Relaxed structures: Ga3Al

In Ga3Al, every Ga atom was replaced by Cd or Sn. Each began in the structure of Ga3Al, and the atoms and the lattice relaxed within its symmetry.

Ga3Al (P4/mmm), relaxed in PBE (VASP):
{"group": "P4/mmm", "cell": {"a": 2.993, "c": 8.121}, "sites": [["Al", "1a", 0, 0, 0], ["Ga", "1b", 0, 0, 0.5], ["Ga", "2h", 0.5, 0.5, 0.239]]}

Cd3Al (P4/mmm), relaxed in PBE (VASP):
{"group": "P4/mmm", "cell": {"a": 3.09, "c": 8.962}, "sites": [["Al", "1a", 0, 0, 0], ["Cd", "1b", 0, 0, 0.5], ["Cd", "2h", 0.5, 0.5, 0.2399]]}

Sn3Al (P4/mmm), relaxed in PBE (VASP):
{"group": "P4/mmm", "cell": {"a": 3.514, "c": 8.172}, "sites": [["Al", "1a", 0, 0, 0], ["Sn", "1b", 0, 0, 0.5], ["Sn", "2h", 0.5, 0.5, 0.2211]]}

Cd3Al (P4/mmm), held on the lattice of Ga3Al, relaxed in PBE (VASP):
{"group": "P4/mmm", "cell": {"a": 2.993, "c": 8.12}, "sites": [["Al", "1a", 0, 0, 0], ["Cd", "1b", 0, 0, 0.5], ["Cd", "2h", 0.5, 0.5, 0.2407]]}
